Computed properties of TiTaNb3C4 (Cm)

This crystal was built from TiNb4C4 (I4/m) by replacing 25% of the Nb by Ta in an ordered pattern.

Method
We optimised the atoms and lattice with plane-wave r2SCAN in our DFT code, keeping the symmetry. We then ran the hybrid HSE06 (our DFT code) and the hybrid HISS+SOC (our DFT code) on the result. For comparison we relaxed it with PBEsol (our DFT code).

Computing times, on virtual CPUs of a shared AMD EPYC server
Method | k-points | One run
r2SCAN (our DFT code) | 8×8×8 | 2.2 min on 1 CPU
r2SCAN (GPAW) | 8×8×8 | not given
PBEsol (our DFT code) | 8×8×8 | 75 s on 1 CPU
OFR2 (VASP) | 8×8×8 | not given
HSE06 (our DFT code) | 8×8×8 | 72 s on 8 CPUs
HISS+SOC (our DFT code) | 8×8×8 | 5.2 min on 16 CPUs
One run is the wall time to compute the 9-atom cell from scratch, at fixed geometry with those k-points, plus any analysis of its bands, orbitals and charges, which differs between methods.

The formation energy's elemental references include diamond-cubic C. HSE06 tends to make a metal's bands too wide and its moments too large, so a GGA is often nearer to measurement. HISS+SOC tends to make a metal's bands too wide and its moments too large, so a GGA is often nearer to measurement. HISS is a doubly range-separated hybrid on PBE, with exact exchange only at middle range. The density of states is a broadened average over interpolated bands, and can be 20% or more from the value at the Fermi level itself.

Properties
Property | r2SCAN | HSE06 | PBEsol | HISS+SOC
Formation energy (eV/atom) | −0.795 | n/a | −0.733 | n/a
Volume per atom (Å³) | 12.22 | n/a | 11.95 | n/a
Density of states within 0.4 eV of E_F (states/eV per atom) | 0.40 | 0.31 | 0.43 | 0.27

It has no band gap in r2SCAN, and the states at the Fermi level are mainly Nb d and Ti d. It has none in HSE06 or HISS+SOC either.

Stability
At 0 K, the machine-learned potential PET-OMat-S finds no imaginary vibration in a supercell of 72 atoms.

Structure
The crystal is monoclinic (Cm). Its primitive cell in extended XYZ format, in Å:
9
Lattice="-4.9577 -2.2376 0.0062 4.9577 -2.2376 -0.0062 -0.0062 2.2376 4.9585" pbc="T T T"
C 2.997 0 3.964
C -3.024 -2.238 0.997
C -0.973 0 1.946
C 0.982 -2.238 3.009
Ti -0.008 -2.238 4.955
Ta 0.988 0 2.839
Nb -0.998 -2.238 2.121
Nb -2.121 0 3.974
Nb 2.125 -2.238 0.987